Crystal record: BaCa2Mg6Sb6 (P-31m)

BaCa2Mg6Sb6 was modelled from CaMg2Sb2 (P-3m1) by replacing 33.3% of the Ca by Ba in an ordered pattern.

The geometry is from r2SCAN (VASP, 520 eV cutoff) under symmetry constraints. Single-point runs followed with the hybrid HSE06 (VASP).

Computing times, on virtual CPUs of a shared Intel Xeon server
Method | k-points | One run
r2SCAN (VASP) | 4×4×4 | 4.4 min on 4 CPUs
MS0 (VASP) | 4×4×4 | 7.5 min on 2 CPUs
r2SCAN+D4 (VASP) | 4×4×4 | 18 min on 1 CPU
HSE06 (VASP) | 2×2×2 | 4.9 min on 4 CPUs
revM06 (VASP) | 2×2×2 | 5.9 min on 4 CPUs
One run is the wall time to compute the 15-atom cell from scratch, at fixed geometry with those k-points, plus any analysis of its bands, orbitals and charges, which differs between methods.

Spin-orbit coupling is left out of the properties listed below, though the crystal holds Sb. For the thermal conductivity, force constants were fitted to randomly displaced supercells, with k-meshes of their own, for the phonons' Boltzmann equation with three-phonon, four-phonon and isotope scattering. The crystal is perfect, ordered and at its 0 K volume, and conduction and scattering by electrons are left out. With r2SCAN or PBEsol, half of about 90 measured crystals came within a fifth and nine in ten within a factor of 2, not counting the softest and most anharmonic, for which no value is given. Heat that tunnels between modes is added, by Wigner's formula. Where no program gave Born charges under r2SCAN, PBEsol's were used, which in eleven tests changed a value by up to 4%. A random alloy can conduct several times less than an ordered one, and tens of times less if its masses differ widely. A learned potential lacks long-range dipole forces, and is typically 10 to 25% from DFT.

The crystal is trigonal, P-31m (No. 162), with a = 8.158 Å, c = 7.803 Å. Its sites are Mg 6k (0, 0.3322, 0.628); Ba 1a (0, 0, 0); Ca 2c (1/3, 2/3, 0); Sb 6k (0, 0.3406, 0.255).

Property | r2SCAN | HSE06
Band gap (eV) | 1.26 | 1.44
Formation energy (eV/atom) | −0.891 | n/a
Volume per atom (Å³) | 29.98 | n/a
Mean lattice thermal conductivity at 300 K (W/(m K)) | 3.68 | n/a

In r2SCAN the gap is indirect; the valence edge is mainly Sb p. revM06 typically makes a semiconductor's gap 1.3 eV too wide. The hybrid revM06 in the program VASP disagrees on the band gap, giving 2.70 eV. PBEsol in the program VASP disagrees on the band gap, giving 0.78 eV.

At 0 K, r2SCAN finds no imaginary vibration at the zone centre. Its r2SCAN energy of mixing from CaMg2Sb2 and BaMg2Sb2 in the P-3m1 structure is +16 meV/atom.